Tetragonal NiAu3In from first principles

The starting structure is that of Au (Im-3m), with 1/5 of the Au replaced by In and 1/5 of the Au replaced by Ni in one ordered arrangement.

How was it computed?
r2SCAN: meta-GGA DFT (VASP), gave the structure
PBEsol: plane-wave DFT (VASP), relaxed for itself

Computing times, on virtual CPUs of a shared Intel Xeon server
Method | k-points | One run
r2SCAN (VASP) | 13×13×13 | 4.6 min on 6 CPUs
PBEsol (VASP) | 13×13×13 | 2.3 min on 1 CPU
TASK (VASP) | 13×13×13 | 22 min on 4 CPUs
One run is the wall time to compute the 5-atom cell from scratch, at fixed geometry with those k-points, plus any analysis of its bands, orbitals and charges, which differs between methods.

The properties listed below are for a state with no moment on Ni. The density of states is a broadened average over interpolated bands, and can be 20% or more from the value at the Fermi level itself.

Where are the atoms?
The crystal is tetragonal (I4mm). Its primitive cell in JSON:
{"lattice_angstrom": [[0.0, 0.0, 3.1302], [0.0, -3.1302, 0.0], [8.628, 1.5651, 1.5651]], "species": ["Ni", "In", "Au", "Au", "Au"], "fractional": [[0.4017, 0.5983, 0.1966], [0.2044, 0.7956, 0.5912], [0.9848, 0.0152, 0.0303], [0.593, 0.407, 0.8141], [0.8161, 0.1839, 0.3678]]}

What does the calculation predict?
Method | Formation energy (eV/atom) | Volume per atom (Å³) | Density of states at E_F (states/eV per atom)
r2SCAN | 0.000 | 16.91 | 0.50
PBEsol | −0.012 | 16.46 | 0.53

It has no band gap in r2SCAN. The machine-learned potential MACE-MPA-0 has no result, as it relaxes the parent to another structure.